Relaxed structures: Zr8C3N5

In Zr8C3N5, one C atom in 9 (site 2 of 3) was replaced by B or Si. All runs used one cell of 48 atoms, in which the atoms and the lattice relaxed.

B substituting for C (site 2 of 3) in Zr8C3N5 (Cm), 1 in 9, relaxed in PBEsol:
48
Lattice="5.4 -4.8877 0.0021 -5.4 -4.8877 -0.0021 1.9594 0 -11.1029" pbc="T T T"
C 1.942 -6.518 -11.078
C 7.349 -4.888 -11.067
C 1.942 -3.257 -11.078
Zr 0.473 -8.142 -10.413
Zr 0.477 -4.888 -10.425
Zr 0.473 -1.633 -10.413
N -1.006 -6.513 -9.677
N 4.397 -4.888 -9.679
N -1.006 -3.263 -9.677
Zr 2.921 -6.513 -9.028
Zr -2.482 -4.888 -9.025
Zr 2.921 -3.262 -9.028
N 1.457 -8.148 -8.321
N 1.444 -4.888 -8.336
N 1.457 -1.627 -8.321
Zr 0.002 -6.521 -7.636
Zr 5.394 -4.888 -7.627
Zr 0.002 -3.254 -7.636
N 3.942 -6.528 -6.966
N -1.459 -4.888 -6.957
N 3.942 -3.247 -6.966
Zr 2.48 -4.888 -6.274
Zr 2.484 -8.141 -6.242
Zr 2.484 -1.634 -6.242
N 1.004 -6.518 -5.603
N -4.376 -4.888 -5.602
N 1.004 -3.257 -5.603
Zr -0.458 -8.128 -4.863
Zr -0.458 -1.648 -4.863
Zr -0.475 -4.888 -4.847
C -1.951 -6.508 -4.195
B 3.446 -4.888 -4.189
C -1.951 -3.268 -4.195
Zr 1.956 -6.535 -3.457
Zr -3.43 -4.888 -3.468
Zr 1.956 -3.24 -3.457
C 0.492 -8.147 -2.766
C 0.481 -4.888 -2.767
C 0.492 -1.628 -2.766
Zr -0.982 -6.518 -2.086
Zr -0.982 -3.258 -2.086
Zr 4.423 -4.888 -2.048
N 2.934 -6.523 -1.359
N -2.468 -4.888 -1.368
N 2.934 -3.253 -1.359
Zr 1.448 -8.142 -0.686
Zr 1.446 -4.888 -0.692
Zr 1.448 -1.634 -0.686

Si substituting for C (site 2 of 3) in Zr8C3N5 (Cm), 1 in 9, relaxed in PBEsol:
48
Lattice="5.4244 -4.9112 0.0005 -5.4244 -4.9112 -0.0005 1.9714 0 -11.1674" pbc="T T T"
C 1.95 -6.55 -11.14
C -3.457 -4.911 -11.099
C 1.95 -3.272 -11.14
Zr 0.477 -8.177 -10.462
Zr 0.487 -4.911 -10.482
Zr 0.477 -1.646 -10.462
N -1.011 -6.543 -9.737
N 4.418 -4.911 -9.732
N -1.011 -3.279 -9.737
Zr 2.937 -6.55 -9.091
Zr -2.494 -4.911 -9.075
Zr 2.937 -3.273 -9.091
N 1.467 -8.187 -8.368
N 1.436 -4.911 -8.432
N 1.467 -1.635 -8.368
Zr -0.001 -6.552 -7.706
Zr 5.426 -4.911 -7.677
Zr -0.001 -3.271 -7.706
N 3.975 -6.569 -7.033
N -1.458 -4.911 -7.001
N 3.975 -3.253 -7.033
Zr 2.443 -4.911 -6.444
Zr 2.509 -8.182 -6.288
Zr 2.509 -1.64 -6.288
N 1.02 -6.536 -5.66
N 1.02 -3.287 -5.66
N -4.375 -4.911 -5.647
Zr -0.387 -8.076 -4.941
Zr -0.469 -4.911 -4.867
Zr -0.387 -1.746 -4.941
C -1.958 -6.531 -4.218
Si 3.469 -4.911 -4.203
C -1.958 -3.291 -4.218
Zr -3.443 -4.911 -3.497
Zr 1.908 -6.64 -3.414
Zr 1.908 -3.182 -3.414
C 0.481 -8.201 -2.763
C 0.477 -4.911 -2.769
C 0.481 -1.621 -2.763
Zr -0.996 -6.544 -2.087
Zr -0.996 -3.278 -2.087
Zr 4.481 -4.911 -1.945
N -2.48 -4.911 -1.368
N 2.935 -6.568 -1.346
N 2.935 -3.254 -1.346
Zr 1.454 -8.182 -0.668
Zr 1.442 -4.911 -0.685
Zr 1.454 -1.64 -0.668
